Crystal record: TiNiCuAl (P-6m2)

TiNiCuAl was derived from ZrNiCuAl (P-6m2) by replacing Zr by Ti.

Structure relaxed by r2SCAN in a DFT program. Relaxed separately: the hybrid HSE06 and PBEsol.

Computing times, on virtual CPUs of a shared AMD EPYC server
Method | k-points | One run
r2SCAN | 11×11×5 | 65 s on 1 CPU
PBEsol | 11×11×5 | 44 s on 1 CPU
r2SCAN+SOC | 11×11×5 | 3.7 min on 2 CPUs
HSE06 | 9×9×4 | 50 s on 6 CPUs
HISS | 9×9×4 | 52 s on 6 CPUs
PBEsol+DMFT (w2dynamics) | 14×14×8 | not given
One run is the wall time to compute the 8-atom cell from scratch, at fixed geometry with those k-points, plus any analysis of its bands, orbitals and charges, which differs between methods. DMFT's k-points and times are for primitive cells, which can have fewer atoms, and one run covers its bands and all the iterations of its loop.

The properties listed below are for a state with no moment on Ni. The resistivity is only the part that phonons cause in a perfect, ordered crystal, by the Boltzmann equation with harmonic phonons and no thermal expansion. In tests, half of 74 compounds measured 1.1 to 2 times r2SCAN's value, or 1.2 to 2.1 times PBEsol's, in part from their defects. A quarter measured more, carbides often several times as much, and a few about a third less than was computed. The mean over directions is the inverse of the mean conductivity, and is near a polycrystal's value. HSE06 tends to make a metal's bands too wide and its moments too large, so a GGA is often nearer to measurement.

Hexagonal, P-6m2 (No. 187), with a = 4.055 Å, c = 7.554 Å
Al 2h (1/3, 2/3, 0.265)
Ni 2i (2/3, 1/3, 0.331)
Cu 2g (0, 0, 0.162)
Ti 1e (2/3, 1/3, 0), 1b (0, 0, 1/2)

Property | Method and value
Formation energy (eV/atom) | r2SCAN gives −0.431, HSE06 gives −0.396, PBEsol gives −0.428
Volume per atom (Å³) | r2SCAN gives 13.45, HSE06 gives 13.49, PBEsol gives 13.30
Resistivity from phonons at 300 K (mean over directions), in μΩ cm | r2SCAN gives 81.9, PBEsol gives 62.3
Bulk modulus (GPa) | PBEsol gives 157

It has no band gap in r2SCAN. It has none in HSE06 or HISS either. The force field EAM disagrees on the bulk modulus, giving 78 GPa. Dynamical mean-field theory (PBEsol+DMFT in w2dynamics; U = 8.5 eV and J = 0.93 eV on Ni d; U = 3.7 eV and J = 0.57 eV on Ti d) describes the paramagnet at 600 K. Such results depend on U and J. The paramagnet is a Fermi liquid. It has a mass enhancement of 1.2 and no large unscreened d moment.

At 0 K, r2SCAN finds no imaginary vibration in a supercell of 256 atoms, though the machine-learned potential SevenNet-l3i5 finds it unstable, with imaginary vibration in a supercell of 32 atoms (down to 46i cm⁻¹).